Relaxed structures: YNiCuSi2

One point defect at a time was put into YNiCuSi2: Si vacancy; Cu-on-Ni antisite; Cu interstitial. The perfect cell has 25 atoms. Its lattice was held, and the atoms relaxed.

A neutral Si vacancy in YNiCuSi2 (I-4m2), 25-atom cell, relaxed in r2SCAN:
24
Lattice="-1.9788 5.9365 4.8379 -5.9365 -1.9788 -4.8379 -5.9365 -1.9788 4.8379" pbc="T T T"
Ni -7.902 -1.991 -2.436
Cu -5.936 0 -2.427
Y -7.905 0.014 0.016
Y -3.968 -0.014 0.016
Y -7.915 3.95 0.003
Si -9.866 -1.974 1.196
Si -5.968 -1.987 1.216
Si -9.894 1.979 1.193
Si -5.905 1.987 1.216
Si -2.007 1.974 1.196
Ni -9.908 0.012 2.402
Ni -5.936 0 2.416
Cu -7.904 1.943 2.425
Ni -6.005 3.968 2.368
Cu -7.922 -2.176 2.473
Cu -3.951 2.176 2.473
Si -7.926 -0.081 3.62
Si -3.947 0.081 3.62
Si -11.872 0.009 3.652
Si -7.916 3.949 3.652
Y -9.894 1.979 4.807
Y -5.937 1.986 4.841
Ni -7.847 1.969 7.205
Cu -5.948 3.994 7.263

A neutral Si vacancy in YNiCuSi2 (I-4m2), 25-atom cell, relaxed in PBEsol:
24
Lattice="-1.9631 5.8892 4.8261 -5.8892 -1.9631 -4.8261 -5.8892 -1.9631 4.8261" pbc="T T T"
Ni -7.829 -1.995 -2.446
Cu -5.889 0 -2.423
Y -11.766 -3.921 0.003
Y -7.83 0.009 0.018
Y -3.949 -0.009 0.018
Si -9.815 1.963 1.117
Si -9.775 -1.951 1.192
Si -5.927 -1.974 1.218
Si -5.851 1.974 1.218
Si -2.004 1.951 1.192
Ni -9.839 0.032 2.38
Ni -5.889 0 2.413
Cu -7.857 1.921 2.407
Ni -5.944 3.942 2.382
Cu -7.856 -2.228 2.509
Cu -3.923 2.228 2.509
Si -7.873 -0.098 3.602
Si -11.776 0.015 3.648
Si -3.906 0.098 3.602
Si -7.855 3.911 3.648
Y -9.815 1.963 4.795
Y -5.901 1.958 4.829
Ni -7.798 1.947 7.208
Cu -5.885 3.968 7.234

A neutral Si vacancy in YNiCuSi2 (I-4m2), 25-atom cell, relaxed in r2SCAN+rVV10:
24
Lattice="-1.9732 5.9197 4.8275 -5.9197 -1.9732 -4.8275 -5.9197 -1.9732 4.8275" pbc="T T T"
Ni -7.876 -1.99 -2.435
Cu -5.92 0 -2.423
Y -7.881 0.014 0.015
Y -3.959 -0.014 0.015
Y -7.89 3.941 0.002
Si -9.835 -1.967 1.194
Si -5.954 -1.982 1.216
Si -9.866 1.973 1.171
Si -5.886 1.982 1.216
Si -2.004 1.967 1.194
Ni -9.883 0.017 2.392
Ni -5.92 0 2.411
Cu -7.886 1.936 2.416
Ni -5.981 3.958 2.371
Cu -7.899 -2.192 2.48
Cu -3.94 2.192 2.48
Si -7.906 -0.085 3.609
Si -11.838 0.01 3.644
Si -3.933 0.085 3.609
Si -7.894 3.936 3.644
Y -9.866 1.973 4.795
Y -5.923 1.978 4.829
Ni -7.832 1.962 7.198
Cu -5.927 3.984 7.244

A neutral Cu-on-Ni antisite in YNiCuSi2 (I-4m2), 25-atom cell, relaxed in r2SCAN:
{"group": "I-4", "cell": {"a": 8.85, "c": 9.676}, "sites": [["Cu", "2c", 0, 0.5, 0.25], ["Cu", "2d", 0, 0.5, 0.75], ["Cu", "8g", 0.0995, 0.2008, 0.7494], ["Ni", "8g", 0.0988, 0.2002, 0.2508], ["Si", "4e", 0, 0, 0.377], ["Si", "8g", 0.1005, 0.7001, 0.1245], ["Si", "8g", 0.1026, 0.7056, 0.8799], ["Y", "2a", 0, 0, 0], ["Y", "8g", 0.0993, 0.6996, 0.4996]]}

A neutral Cu-on-Ni antisite in YNiCuSi2 (I-4m2), 25-atom cell, relaxed in PBEsol:
{"group": "I-4", "cell": {"a": 8.779, "c": 9.652}, "sites": [["Cu", "2c", 0, 0.5, 0.25], ["Cu", "2d", 0, 0.5, 0.75], ["Cu", "8g", 0.0996, 0.2007, 0.7494], ["Ni", "8g", 0.0988, 0.2002, 0.2509], ["Si", "4e", 0, 0, 0.3774], ["Si", "8g", 0.1004, 0.7001, 0.124], ["Si", "8g", 0.1025, 0.7054, 0.8801], ["Y", "2a", 0, 0, 0], ["Y", "8g", 0.0994, 0.6996, 0.4997]]}

A neutral Cu-on-Ni antisite in YNiCuSi2 (I-4m2), 25-atom cell, relaxed in r2SCAN+rVV10:
{"group": "I-4", "cell": {"a": 8.825, "c": 9.655}, "sites": [["Cu", "2c", 0, 0.5, 0.25], ["Cu", "2d", 0, 0.5, 0.75], ["Cu", "8g", 0.0995, 0.2007, 0.7494], ["Ni", "8g", 0.0988, 0.2002, 0.2508], ["Si", "4e", 0, 0, 0.3771], ["Si", "8g", 0.1004, 0.7001, 0.1244], ["Si", "8g", 0.1026, 0.7055, 0.8799], ["Y", "2a", 0, 0, 0], ["Y", "8g", 0.0993, 0.6996, 0.4997]]}

A neutral Cu interstitial in YNiCuSi2 (I-4m2), 25-atom cell, relaxed in r2SCAN:
26
Lattice="-1.9788 5.9365 4.8379 -5.9365 -1.9788 -4.8379 -5.9365 -1.9788 4.8379" pbc="T T T"
Ni -7.91 -1.962 -2.46
Cu -5.96 -0.002 -2.39
Y -7.891 -0.388 0.004
Y -3.962 0 0.001
Cu -7.92 1.979 -0.043
Si -9.899 -1.979 1.219
Si -9.942 1.99 1.196
Si -5.897 1.968 1.196
Si -2.014 2.031 1.184
Cu -7.901 -1.976 2.448
Ni -9.892 0.014 2.383
Ni -5.951 -0.017 2.378
Cu -7.92 1.979 2.392
Cu -3.946 1.979 2.436
Ni -5.948 3.944 2.383
Si -11.818 0 3.616
Si -7.959 0.041 3.623
Si -3.962 0 3.61
Si -7.881 3.916 3.623
Si -4.022 3.958 3.616
Y -5.97 -1.591 4.842
Y -9.919 1.978 4.829
Y -5.921 1.98 4.829
Si -7.889 3.905 6.021
Ni -7.92 1.979 7.252
Cu -5.957 3.957 7.274

A neutral Cu interstitial in YNiCuSi2 (I-4m2), 25-atom cell, relaxed in PBEsol:
26
Lattice="-1.9631 5.8892 4.8261 -5.8892 -1.9631 -4.8261 -5.8892 -1.9631 4.8261" pbc="T T T"
Ni -7.846 -1.944 -2.454
Cu -5.913 -0.007 -2.384
Y -7.827 -0.388 0.002
Y -3.931 0 0
Cu -7.857 1.963 -0.04
Si -9.82 -1.963 1.211
Si -5.839 1.949 1.191
Si -9.875 1.977 1.191
Si -1.998 2.018 1.177
Cu -7.838 -1.957 2.442
Ni -9.806 0.014 2.371
Ni -5.905 -0.019 2.372
Cu -7.857 1.963 2.381
Cu -3.909 1.965 2.435
Ni -5.907 3.912 2.371
Si -11.713 -0.004 3.61
Si -7.895 0.045 3.619
Si -3.931 0 3.605
Si -7.819 3.881 3.619
Si -4.001 3.93 3.61
Y -5.924 -1.576 4.828
Y -9.84 1.963 4.817
Y -5.874 1.963 4.817
Si -7.827 3.871 6.003
Ni -7.857 1.963 7.24
Cu -5.915 3.924 7.261

A neutral Cu interstitial in YNiCuSi2 (I-4m2), 25-atom cell, relaxed in r2SCAN+rVV10:
26
Lattice="-1.9732 5.9197 4.8275 -5.9197 -1.9732 -4.8275 -5.9197 -1.9732 4.8275" pbc="T T T"
Ni -7.888 -1.956 -2.454
Cu -5.944 -0.003 -2.385
Y -7.869 -0.384 0.004
Y -3.951 0 0
Cu -7.898 1.973 -0.042
Si -9.871 -1.973 1.215
Si -9.916 1.985 1.193
Si -5.879 1.962 1.193
Si -2.009 2.026 1.181
Cu -7.878 -1.97 2.442
Ni -9.863 0.014 2.376
Ni -5.934 -0.017 2.373
Cu -7.898 1.973 2.386
Cu -3.934 1.974 2.431
Ni -5.932 3.933 2.376
Si -11.783 -0.001 3.609
Si -7.936 0.042 3.615
Si -3.951 0 3.602
Si -7.859 3.905 3.615
Si -4.012 3.947 3.609
Y -5.953 -1.589 4.831
Y -9.89 1.973 4.818
Y -5.905 1.973 4.818
Si -7.867 3.894 6.008
Ni -7.898 1.973 7.237
Cu -5.941 3.946 7.259
